Relaxed structures: Zn5Se2Te3

In Zn5Se2Te3, one Te atom in 9 (site 1 of 2) was replaced by As or I. All runs used one cell of 30 atoms, in which the atoms and the lattice relaxed.

Zn5Se2Te3 (F222), relaxed in PBE (VASP):
{"group": "F222", "cell": {"a": 6.014, "b": 6.014, "c": 29.936}, "sites": [["Se", "8h", 0.25, 0.25, 0.6515], ["Te", "4c", 0.25, 0.25, 0.25], ["Te", "8h", 0.25, 0.25, 0.0529], ["Zn", "4a", 0, 0, 0], ["Zn", "8g", 0, 0, 0.1973], ["Zn", "8g", 0, 0, 0.3942]]}

As substituting for Te (site 1 of 2) in Zn5Se2Te3 (F222), 1 in 9, relaxed in PBE (VASP):
{"group": "F222", "cell": {"a": 5.97, "b": 17.857, "c": 29.983}, "sites": [["As", "4a", 0, 0, 0], ["Se", "8g", 0, 0, 0.4031], ["Se", "16k", 0.001, 0.1657, 0.0975], ["Te", "8f", 0, 0.1651, 0.5], ["Te", "8g", 0, 0, 0.1966], ["Te", "16k", 0.0003, 0.1668, 0.3032], ["Zn", "4d", 0.25, 0.25, 0.75], ["Zn", "8h", 0.25, 0.25, 0.1428], ["Zn", "8h", 0.25, 0.25, 0.5529], ["Zn", "8i", 0.25, 0.0832, 0.25], ["Zn", "16k", 0.2324, 0.0766, 0.0487], ["Zn", "16k", 0.2474, 0.0831, 0.6428]]}

I substituting for Te (site 1 of 2) in Zn5Se2Te3 (F222), 1 in 9, relaxed in PBE (VASP):
{"group": "F222", "cell": {"a": 6.047, "b": 18.154, "c": 30.206}, "sites": [["I", "4b", 0, 0, 0.5], ["Se", "8g", 0, 0, 0.1], ["Se", "16k", 0.0032, 0.1674, 0.4006], ["Te", "8f", 0, 0.1664, 0], ["Te", "8g", 0, 0, 0.3023], ["Te", "16k", 0.0004, 0.1668, 0.8025], ["Zn", "4c", 0.25, 0.25, 0.25], ["Zn", "8h", 0.25, 0.25, 0.0531], ["Zn", "8h", 0.25, 0.25, 0.6451], ["Zn", "8i", 0.25, 0.0835, 0.75], ["Zn", "16k", 0.2343, 0.0894, 0.9419], ["Zn", "16k", 0.2486, 0.0837, 0.3544]]}
